Relaxed structures from a DFT study of Li on Al's site in Al2O3 (R-3c)

They can include metastable forms, forms that only their symmetry keeps from distorting, and reference structures, such as a clean host or a free molecule. Many lattices were held, and may come from another functional.

A supercell with the defect (31 Al, 1 Li and 48 O atoms, charge -2), relaxed in r2SCAN:
80
Lattice="-4.7539 -8.2341 0 -9.5079 0 0 -4.7539 -2.7447 -8.6536" pbc="T T T"
Al -9.496 -8.253 -8.392
Al -14.263 -8.234 -8.408
Al -11.909 -4.118 -8.392
Al -7.121 -4.095 -8.392
O -13.374 -9.591 -7.574
O -8.514 -9.524 -7.608
O -15.882 -8.324 -7.574
O -11.152 -8.334 -7.573
O -13.532 -6.785 -7.574
O -8.773 -6.739 -7.57
O -10.96 -5.501 -7.57
O -6.222 -5.49 -7.573
O -13.5 -4.333 -7.607
O -8.792 -4.225 -7.57
O -11.151 -2.641 -7.573
O -6.512 -2.609 -7.608
Li -4.755 -2.745 -6.868
Al -11.903 -6.874 -6.728
Al -7.112 -6.871 -6.727
Al -9.51 -2.723 -6.728
Al -16.725 -9.651 -6.261
Al -11.804 -9.657 -6.261
Al -9.509 -5.489 -6.253
Al -14.259 -5.393 -6.261
O -15.005 -9.719 -5.41
O -12.607 -8.137 -5.41
O -7.857 -8.115 -5.401
O -10.427 -6.855 -5.401
O -15.176 -6.849 -5.41
O -12.607 -5.61 -5.401
O -7.867 -5.604 -5.401
O -10.232 -4.012 -5.401
O -8.062 -2.746 -5.401
O -10.268 -9.665 -5.332
O -5.514 -4.061 -5.332
O -12.744 -2.745 -5.331
Al -14.263 -8.234 -4.59
Al -9.512 -8.24 -4.561
Al -11.888 -4.112 -4.56
Al -7.126 -4.118 -4.56
Al -4.755 -2.745 -4.23
Al -11.888 -6.863 -4.092
Al -7.129 -6.863 -4.092
Al -9.509 -2.741 -4.092
O -10.977 -8.211 -3.212
O -6.21 -8.236 -3.248
O -13.536 -6.972 -3.247
O -8.784 -6.965 -3.247
O -11.15 -5.377 -3.248
O -6.417 -5.399 -3.212
O -8.592 -4.123 -3.248
O -3.828 -4.112 -3.24
O -11.131 -2.856 -3.212
O -6.402 -2.862 -3.24
O -8.78 -1.258 -3.248
O -4.034 -1.257 -3.24
Al -9.508 -5.489 -2.395
Al -4.746 -5.478 -2.402
Al -7.126 -1.385 -2.402
Al -2.392 -1.371 -2.402
Al -14.263 -8.234 -1.916
Al -9.52 -8.24 -1.93
Al -11.885 -4.104 -1.93
Al -7.121 -4.124 -1.93
O -12.613 -8.35 -1.084
O -7.877 -8.344 -1.11
O -10.245 -6.749 -1.084
O -5.48 -6.749 -1.085
O -12.795 -5.476 -1.11
O -8.051 -5.497 -1.084
O -10.231 -4.224 -1.084
O -5.478 -4.23 -1.075
O -7.854 -2.651 -1.11
O -3.108 -2.63 -1.075
O -10.433 -1.371 -1.084
O -5.678 -1.376 -1.075
Al -7.138 -6.882 -0.22
Al -11.9 -6.847 -0.22
Al -9.488 -2.74 -0.22
Al -4.755 -2.745 -0.234

A supercell with the defect (63 Al, 1 Li and 96 O atoms, charge -2), relaxed in r2SCAN:
160
Lattice="9.5079 -5.4894 -4.3268 0 10.9788 -4.3268 9.5079 5.4894 4.3268" pbc="T T T"
Li 9.508 5.489 -6.871
Al 9.509 2.845 -6.258
Al 7.216 6.81 -6.258
Al 11.797 6.813 -6.258
O 8.588 1.379 -5.413
O 11.167 2.626 -5.405
O 6.198 5.485 -5.405
O 13.527 6.748 -5.413
O 6.408 8.341 -5.413
O 11.158 8.358 -5.405
O 8.748 4.173 -5.326
O 11.028 5.49 -5.326
O 8.747 6.805 -5.326
Al 9.506 0.006 -4.576
Al 7.137 4.116 -4.562
Al 11.883 4.123 -4.562
Al 4.76 8.233 -4.576
Al 9.504 8.229 -4.562
Al 14.258 8.23 -4.576
Al 9.508 5.489 -4.228
Al 9.519 -2.765 -4.063
Al 7.135 1.374 -4.087
Al 11.882 1.376 -4.095
Al 4.758 5.489 -4.095
Al 14.258 5.492 -4.087
Al 2.354 9.607 -4.063
Al 7.13 9.602 -4.087
Al 11.882 9.602 -4.095
Al 16.65 9.626 -4.063
O 10.508 -4.031 -3.282
O 10.237 -1.244 -3.25
O 3.312 8.225 -3.25
O 0.763 9.383 -3.282
O 14.975 9.487 -3.25
O 17.252 11.116 -3.282
O 7.861 -2.843 -3.249
O 5.481 -1.255 -3.246
O 8.047 -0.002 -3.243
O 12.804 0 -3.249
O 5.48 1.26 -3.244
O 10.234 1.268 -3.246
O 7.839 2.835 -3.208
O 12.619 2.851 -3.243
O 5.667 4.114 -3.243
O 10.436 4.118 -3.231
O 15.184 4.116 -3.244
O 3.106 5.379 -3.249
O 7.856 5.371 -3.231
O 12.641 5.371 -3.208
O 5.489 6.971 -3.246
O 10.231 6.979 -3.231
O 14.993 6.97 -3.243
O 12.801 8.229 -3.246
O 17.547 8.229 -3.249
O 8.043 8.262 -3.208
O 5.483 9.5 -3.243
O 10.237 9.503 -3.243
O 3.115 11.082 -3.249
O 7.859 11.092 -3.244
O 12.613 11.089 -3.249
Al 7.13 -1.389 -2.398
Al 11.886 -1.393 -2.411
Al 4.753 2.744 -2.402
Al 14.262 2.744 -2.402
Al 9.507 2.759 -2.414
Al 2.358 6.871 -2.411
Al 7.144 6.855 -2.414
Al 11.872 6.854 -2.414
Al 16.653 6.87 -2.398
Al 4.74 10.988 -2.398
Al 9.508 10.98 -2.402
Al 14.279 10.991 -2.411
Al 4.75 0 -1.921
Al 9.509 0.002 -1.93
Al 14.255 -0.001 -1.933
Al 2.38 4.123 -1.933
Al 7.136 4.121 -1.929
Al 11.878 4.12 -1.929
Al 16.641 4.114 -1.921
Al 4.755 8.232 -1.93
Al 9.509 8.227 -1.929
Al 14.259 8.234 -1.93
Al 11.889 12.346 -1.933
Al 7.133 12.355 -1.921
O 3.837 -1.376 -1.087
O 8.588 -1.357 -1.073
O 13.341 -1.367 -1.081
O 6.399 -0.108 -1.08
O 11.158 -0.106 -1.086
O 15.892 -0.111 -1.114
O 4.024 1.486 -1.085
O 8.782 1.483 -1.078
O 13.526 1.484 -1.095
O 6.21 2.747 -1.077
O 10.964 2.745 -1.079
O 15.717 2.742 -1.085
O 1.466 2.761 -1.114
O 4.03 4.012 -1.094
O 8.779 4.005 -1.072
O 13.532 4.005 -1.077
O 18.288 4.011 -1.087
O 1.653 5.598 -1.081
O 6.402 5.6 -1.079
O 11.157 5.6 -1.072
O 15.909 5.596 -1.08
O 3.837 6.858 -1.086
O 8.587 6.862 -1.072
O 13.34 6.864 -1.078
O 6.401 8.121 -1.078
O 11.156 8.123 -1.079
O 15.897 8.116 -1.073
O 4.038 9.709 -1.073
O 8.781 9.717 -1.077
O 13.528 9.716 -1.086
O 6.215 10.98 -1.08
O 10.967 10.972 -1.094
O 8.782 12.24 -1.085
O 13.529 12.238 -1.081
O 6.398 13.833 -1.087
O 11.165 13.818 -1.114
Al 2.364 1.391 -0.22
Al 7.133 1.372 -0.239
Al 11.885 1.372 -0.244
Al 16.629 1.352 -0.22
Al 4.754 5.49 -0.244
Al 9.508 5.489 -0.232
Al 14.261 5.492 -0.239
Al 7.129 9.605 -0.239
Al 11.885 9.607 -0.244
Al 9.53 13.725 -0.22
Al 4.761 2.746 0.239
Al 9.508 2.746 0.237
Al 14.257 2.75 0.239
Al 7.131 6.861 0.237
Al 11.884 6.861 0.237
Al 9.505 10.972 0.239
O 5.681 1.37 1.08
O 10.426 1.368 1.073
O 15.14 1.399 1.077
O 7.859 2.636 1.081
O 12.607 2.636 1.07
O 3.149 2.657 1.077
O 5.487 4.232 1.07
O 10.235 4.228 1.081
O 8.052 5.491 1.081
O 12.804 5.488 1.081
O 10.237 6.75 1.081
O 5.479 6.755 1.073
O 7.861 8.344 1.081
O 12.618 8.345 1.073
O 10.429 9.6 1.07
O 7.854 10.863 1.081
O 10.234 12.412 1.077
Al 7.129 4.122 1.936
Al 11.881 4.113 1.936
Al 9.513 8.233 1.936
Al 9.508 5.489 2.425
O 8.583 4.112 3.239
O 11.163 5.377 3.239
O 8.778 6.979 3.239

A supercell with the defect (31 Al, 1 Li and 48 O atoms, charge -2), relaxed in HSE06:
80
Lattice="-4.7509 -8.2288 0 -9.5018 0 0 -4.7509 -2.7429 -8.6486" pbc="T T T"
Al -14.253 -8.228 -8.404
Al -9.489 -8.247 -8.389
Al -11.9 -4.116 -8.389
Al -7.117 -4.093 -8.389
O -13.365 -9.584 -7.572
O -8.507 -9.518 -7.607
O -15.871 -8.319 -7.572
O -11.144 -8.328 -7.57
O -13.523 -6.78 -7.572
O -8.767 -6.734 -7.568
O -10.952 -5.498 -7.568
O -6.218 -5.486 -7.571
O -13.491 -4.332 -7.607
O -8.787 -4.223 -7.567
O -11.144 -2.64 -7.571
O -6.509 -2.606 -7.607
Li -4.751 -2.743 -6.882
Al -11.896 -6.869 -6.727
Al -7.107 -6.867 -6.726
Al -9.503 -2.721 -6.727
Al -11.796 -9.651 -6.258
Al -16.714 -9.645 -6.258
Al -14.25 -5.39 -6.258
Al -9.502 -5.486 -6.25
O -14.995 -9.713 -5.408
O -12.598 -8.131 -5.409
O -7.851 -8.109 -5.4
O -10.42 -6.85 -5.399
O -15.166 -6.845 -5.408
O -12.599 -5.606 -5.4
O -7.861 -5.601 -5.4
O -10.225 -4.01 -5.4
O -8.056 -2.745 -5.4
O -10.261 -9.658 -5.33
O -5.511 -4.059 -5.33
O -12.734 -2.743 -5.329
Al -14.253 -8.229 -4.591
Al -9.506 -8.234 -4.56
Al -11.88 -4.109 -4.56
Al -7.121 -4.116 -4.56
Al -4.751 -2.743 -4.231
Al -11.881 -6.859 -4.091
Al -7.124 -6.859 -4.091
Al -9.502 -2.739 -4.091
O -10.97 -8.206 -3.212
O -6.206 -8.231 -3.248
O -13.527 -6.967 -3.248
O -8.778 -6.961 -3.248
O -11.142 -5.373 -3.248
O -6.413 -5.396 -3.212
O -8.586 -4.121 -3.249
O -3.825 -4.109 -3.24
O -11.123 -2.853 -3.211
O -6.397 -2.861 -3.24
O -8.774 -1.257 -3.248
O -4.031 -1.256 -3.24
Al -9.502 -5.486 -2.396
Al -4.742 -5.474 -2.404
Al -7.121 -1.385 -2.404
Al -2.39 -1.37 -2.404
Al -14.253 -8.229 -1.916
Al -9.514 -8.235 -1.93
Al -11.877 -4.101 -1.93
Al -7.116 -4.122 -1.93
O -12.605 -8.346 -1.085
O -7.872 -8.339 -1.112
O -10.238 -6.745 -1.086
O -5.476 -6.745 -1.086
O -12.786 -5.472 -1.112
O -8.045 -5.494 -1.085
O -10.223 -4.222 -1.085
O -5.473 -4.228 -1.076
O -7.848 -2.65 -1.112
O -3.106 -2.628 -1.076
O -10.426 -1.369 -1.085
O -5.675 -1.376 -1.076
Al -7.133 -6.877 -0.223
Al -11.892 -6.842 -0.223
Al -9.481 -2.738 -0.223
Al -4.751 -2.743 -0.237

A supercell with the defect (31 Al, 1 Li and 48 O atoms, charge -2), relaxed in PBEsol:
80
Lattice="-4.7727 -8.2666 0 -9.5455 0 0 -4.7727 -2.7555 -8.6721" pbc="T T T"
Al -14.319 -8.266 -8.425
Al -9.532 -8.286 -8.41
Al -11.956 -4.134 -8.409
Al -7.149 -4.111 -8.409
O -13.424 -9.628 -7.591
O -8.547 -9.565 -7.626
O -15.945 -8.36 -7.591
O -11.197 -8.367 -7.592
O -13.588 -6.809 -7.591
O -8.808 -6.764 -7.589
O -11.001 -5.523 -7.589
O -6.245 -5.512 -7.593
O -13.556 -4.349 -7.625
O -8.827 -4.243 -7.588
O -11.195 -2.65 -7.593
O -6.535 -2.617 -7.625
Li -4.773 -2.755 -6.894
Al -11.95 -6.9 -6.747
Al -7.14 -6.899 -6.747
Al -9.547 -2.734 -6.747
Al -16.789 -9.689 -6.274
Al -11.852 -9.694 -6.274
Al -9.546 -5.511 -6.265
Al -14.315 -5.416 -6.274
O -15.064 -9.76 -5.423
O -12.655 -8.168 -5.424
O -7.886 -8.145 -5.415
O -15.237 -6.875 -5.423
O -10.47 -6.882 -5.415
O -12.656 -5.634 -5.415
O -7.896 -5.628 -5.415
O -10.271 -4.027 -5.415
O -8.095 -2.757 -5.414
O -10.306 -9.705 -5.348
O -5.535 -4.075 -5.347
O -12.796 -2.756 -5.347
Al -14.319 -8.267 -4.606
Al -9.55 -8.272 -4.575
Al -11.935 -4.128 -4.575
Al -7.153 -4.135 -4.575
Al -4.773 -2.756 -4.239
Al -11.935 -6.89 -4.1
Al -7.156 -6.891 -4.1
Al -9.546 -2.752 -4.1
O -6.232 -8.269 -3.257
O -13.591 -7.001 -3.256
O -8.819 -6.994 -3.256
O -11.195 -5.396 -3.257
O -8.624 -4.14 -3.257
O -8.815 -1.26 -3.257
O -11.019 -8.243 -3.221
O -6.444 -5.419 -3.221
O -3.842 -4.127 -3.25
O -11.175 -2.869 -3.22
O -6.426 -2.875 -3.249
O -4.051 -1.261 -3.25
Al -9.546 -5.511 -2.405
Al -4.765 -5.499 -2.413
Al -7.153 -1.391 -2.413
Al -2.401 -1.377 -2.413
Al -14.319 -8.267 -1.92
Al -9.557 -8.272 -1.933
Al -11.931 -4.12 -1.933
Al -7.149 -4.14 -1.933
O -12.661 -8.385 -1.089
O -7.906 -8.379 -1.114
O -10.284 -6.774 -1.088
O -5.501 -6.774 -1.09
O -12.847 -5.498 -1.114
O -8.084 -5.519 -1.088
O -10.269 -4.243 -1.088
O -5.498 -4.249 -1.079
O -7.884 -2.66 -1.115
O -3.119 -2.639 -1.08
O -10.476 -1.376 -1.089
O -5.703 -1.382 -1.079
Al -11.947 -6.874 -0.225
Al -7.165 -6.909 -0.225
Al -9.526 -2.75 -0.225
Al -4.773 -2.756 -0.24
